Relaxed structures: HfZrN2

Films of HfZrN2 with (11-20) faces were cut to different thicknesses. Each has the bulk's composition, and bare surfaces. The in-plane lattice was held at the bulk's, and all atoms relaxed.

The (11-20) surface of HfZrN2 (P-6m2), 4.7 Å film, relaxed in PBEsol (Quantum ESPRESSO):
12
Lattice="5.4142 0 0 0 5.4445 0 0 0 16.1418" pbc="T T F"
Zr 0 1.18 6.554
N 1.357 2.724 6.613
N 4.057 2.724 6.613
Hf 2.707 4.262 6.612
N 1.362 0.004 8.071
N 4.052 0.004 8.071
Hf 2.707 1.751 8.071
Zr 0 3.684 8.071
N 1.357 2.724 9.529
N 4.057 2.724 9.529
Hf 2.707 4.262 9.53
Zr 0 1.18 9.588

The (11-20) surface of HfZrN2 (P-6m2), 6.3 Å film, relaxed in PBEsol (Quantum ESPRESSO):
16
Lattice="5.4142 0 0 0 5.4445 0 0 0 17.7128" pbc="T T F"
Zr 0 1.179 6.507
Hf 2.707 4.293 6.629
N 1.351 2.724 6.672
N 4.063 2.724 6.672
N 1.361 5.442 7.941
N 4.053 5.442 7.941
Hf 2.707 1.754 8.058
Zr 0 3.665 8.107
Zr 0 0.943 9.606
Hf 2.707 4.476 9.655
N 1.361 2.719 9.772
N 4.053 2.719 9.772
N 1.351 0.002 11.04
N 4.063 0.002 11.04
Hf 2.707 1.571 11.084
Zr 0 3.901 11.206

The (11-20) surface of HfZrN2 (P-6m2), 7.9 Å film, relaxed in PBEsol (Quantum ESPRESSO):
20
Lattice="5.4142 0 0 0 5.4445 0 0 0 19.2837" pbc="T T F"
Zr 0 1.173 6.505
N 1.349 2.726 6.65
N 4.065 2.726 6.65
Hf 2.707 4.298 6.627
N 1.361 0 7.989
N 4.053 0 7.989
Hf 2.707 1.778 8.063
Zr 0 3.654 8.081
Zr 0 0.918 9.642
N 1.373 2.713 9.642
N 4.041 2.713 9.642
Hf 2.707 4.501 9.642
Hf 2.707 1.778 11.221
Zr 0 3.654 11.203
N 1.361 0 11.295
N 4.053 0 11.295
N 1.349 2.726 12.634
N 4.065 2.726 12.634
Hf 2.707 4.298 12.657
Zr 0 1.173 12.779

The (11-20) surface of HfZrN2 (P-6m2), 9.4 Å film, relaxed in PBEsol (Quantum ESPRESSO):
24
Lattice="5.4142 0 0 0 5.4445 0 0 0 20.8546" pbc="T T F"
Zr 0 1.174 6.499
Hf 2.707 4.302 6.618
N 1.349 2.73 6.656
N 4.065 2.73 6.656
N 1.364 5.442 7.981
N 4.05 5.442 7.981
Hf 2.707 1.783 8.058
Zr 0 3.647 8.087
Zr 0 0.913 9.609
Hf 2.707 4.516 9.637
N 1.372 2.717 9.678
N 4.042 2.717 9.678
Hf 2.707 1.794 11.217
Zr 0 3.635 11.246
N 1.372 5.439 11.177
N 4.042 5.439 11.177
Zr 0 0.925 12.768
Hf 2.707 4.506 12.796
N 1.364 2.72 12.874
N 4.05 2.72 12.874
N 1.349 0.007 14.198
N 4.065 0.007 14.198
Hf 2.707 1.58 14.236
Zr 0 3.896 14.356
